Relaxed structures: V3Co

In V3Co, one Co atom in 8 was replaced by Nb, W or Re. All runs used one cell of 32 atoms, in which the atoms and the lattice relaxed.

Nb substituting for Co in V3Co (Pm-3n), 1 in 8, relaxed in r2SCAN:
{"group": "Im-3", "cell": {"a": 9.307}, "sites": [["Co", "6b", 0, 0, 0.5], ["Co", "8c", 0.25, 0.25, 0.25], ["Nb", "2a", 0, 0, 0], ["V", "24g", 0, 0.2508, 0.3765], ["V", "24g", 0, 0.2564, 0.1282]]}

Nb substituting for Co in V3Co (Pm-3n), 1 in 8, relaxed in PBEsol:
{"group": "Im-3", "cell": {"a": 9.252}, "sites": [["Co", "6b", 0, 0, 0.5], ["Co", "8c", 0.25, 0.25, 0.25], ["Nb", "2a", 0, 0, 0], ["V", "24g", 0, 0.2508, 0.3763], ["V", "24g", 0, 0.2565, 0.128]]}

Nb substituting for Co in V3Co (Pm-3n), 1 in 8, relaxed in r2SCAN+SOC:
{"group": "Im-3", "cell": {"a": 9.306}, "sites": [["Co", "6b", 0, 0, 0.5], ["Co", "8c", 0.25, 0.25, 0.25], ["Nb", "2a", 0, 0, 0], ["V", "24g", 0, 0.2509, 0.3765], ["V", "24g", 0, 0.2564, 0.1282]]}

Nb substituting for Co in V3Co (Pm-3n), 1 in 8, relaxed in HSE06:
{"group": "Im-3", "cell": {"a": 9.253}, "sites": [["Co", "6b", 0, 0, 0.5], ["Co", "8c", 0.25, 0.25, 0.25], ["Nb", "2a", 0, 0, 0], ["V", "24g", 0, 0.251, 0.3765], ["V", "24g", 0, 0.2562, 0.1285]]}

W substituting for Co in V3Co (Pm-3n), 1 in 8, relaxed in r2SCAN:
{"group": "Im-3", "cell": {"a": 9.292}, "sites": [["Co", "6b", 0, 0, 0.5], ["Co", "8c", 0.25, 0.25, 0.25], ["V", "24g", 0, 0.2505, 0.3763], ["V", "24g", 0, 0.2541, 0.1275], ["W", "2a", 0, 0, 0]]}

W substituting for Co in V3Co (Pm-3n), 1 in 8, relaxed in PBEsol:
{"group": "Im-3", "cell": {"a": 9.239}, "sites": [["Co", "6b", 0, 0, 0.5], ["Co", "8c", 0.25, 0.25, 0.25], ["V", "24g", 0, 0.2506, 0.3762], ["V", "24g", 0, 0.2543, 0.1273], ["W", "2a", 0, 0, 0]]}

W substituting for Co in V3Co (Pm-3n), 1 in 8, relaxed in r2SCAN+SOC:
{"group": "Im-3", "cell": {"a": 9.291}, "sites": [["Co", "6b", 0, 0, 0.5], ["Co", "8c", 0.25, 0.25, 0.25], ["V", "24g", 0, 0.2506, 0.3763], ["V", "24g", 0, 0.254, 0.1274], ["W", "2a", 0, 0, 0]]}

W substituting for Co in V3Co (Pm-3n), 1 in 8, relaxed in HSE06:
{"group": "Im-3", "cell": {"a": 9.239}, "sites": [["Co", "6b", 0, 0, 0.5], ["Co", "8c", 0.25, 0.25, 0.25], ["V", "24g", 0, 0.2506, 0.3763], ["V", "24g", 0, 0.2542, 0.1276], ["W", "2a", 0, 0, 0]]}

Re substituting for Co in V3Co (Pm-3n), 1 in 8, relaxed in r2SCAN:
{"group": "Im-3", "cell": {"a": 9.279}, "sites": [["Co", "6b", 0, 0, 0.5], ["Co", "8c", 0.25, 0.25, 0.25], ["Re", "2a", 0, 0, 0], ["V", "24g", 0, 0.2504, 0.376], ["V", "24g", 0, 0.253, 0.1268]]}

Re substituting for Co in V3Co (Pm-3n), 1 in 8, relaxed in PBEsol:
{"group": "Im-3", "cell": {"a": 9.228}, "sites": [["Co", "6b", 0, 0, 0.5], ["Co", "8c", 0.25, 0.25, 0.25], ["Re", "2a", 0, 0, 0], ["V", "24g", 0, 0.2504, 0.3759], ["V", "24g", 0, 0.2531, 0.1267]]}

Re substituting for Co in V3Co (Pm-3n), 1 in 8, relaxed in r2SCAN+SOC:
{"group": "Im-3", "cell": {"a": 9.279}, "sites": [["Co", "6b", 0, 0, 0.5], ["Co", "8c", 0.25, 0.25, 0.25], ["Re", "2a", 0, 0, 0], ["V", "24g", 0, 0.2504, 0.376], ["V", "24g", 0, 0.2529, 0.1268]]}

Re substituting for Co in V3Co (Pm-3n), 1 in 8, relaxed in HSE06:
{"group": "Im-3", "cell": {"a": 9.225}, "sites": [["Co", "6b", 0, 0, 0.5], ["Co", "8c", 0.25, 0.25, 0.25], ["Re", "2a", 0, 0, 0], ["V", "24g", 0, 0.2505, 0.3758], ["V", "24g", 0, 0.2532, 0.1268]]}
